Sr2NbZrS2O4 (I4/m)

This crystal was modelled from Sr2HfTiO6 (I4/m; itself made from SrTiO3 by substitution) by replacing Ti by Zr, then replacing 33.3% of the O by S in an ordered pattern, then replacing Hf by Nb.

VASP relaxed the cell in LDA, with PBE PAW potentials (O, S, Sr_sv, Zr_sv, Nb_sv), a 520 eV cutoff, Gaussian smearing of 0.1 eV. A copy was also relaxed with the machine-learned potential MACE-MPA-0.

Computing times, on virtual CPUs of a shared server
Method | k-points | One run
LDA (VASP) | 7×7×7 | 3.9 min on 2 CPUs
MACE-MPA-0 | n/a | under 1 s on 1 CPU
One run is the wall time to compute the 10-atom cell from scratch, at fixed geometry with those k-points, plus any analysis of its bands, orbitals and charges, which differs between methods.

A machine-learned potential finds that this structure, once disturbed, distorts and gains at least 65 meV per atom. The density of states is a broadened average over interpolated bands, and can be 20% or more from the value at the Fermi level itself. The formation energy's elemental references include the S8 molecule.

The crystal is tetragonal (I4/m). Its primitive cell in JSON:
{"lattice_angstrom": [[-2.844, 2.844, 4.9206], [2.844, -2.844, 4.9206], [2.844, 2.844, -4.9206]], "species": ["O", "O", "O", "O", "S", "S", "Zr", "Sr", "Sr", "Nb"], "fractional": [[0.7922, 0.3037, 0.096], [0.3037, 0.2078, 0.5115], [0.6963, 0.7922, 0.4885], [0.2078, 0.6963, 0.904], [0.7467, 0.7467, 0.0], [0.2533, 0.2533, 0.0], [0.0, 0.0, 0.0], [0.75, 0.25, 0.5], [0.25, 0.75, 0.5], [0.5, 0.5, 0.0]]}

Formation energy (eV/atom): LDA gives −2.800, MACE-MPA-0 gives −2.550
Volume per atom (Å³): LDA gives 15.92, MACE-MPA-0 gives 16.88
Density of states at E_F (states/eV per atom): LDA gives 0.19

It has no band gap in LDA, and the states at the Fermi level are mainly Nb d and Zr d.

At 0 K, MACE-MPA-0 finds it unstable, with imaginary vibration at the zone centre (down to 116i cm⁻¹).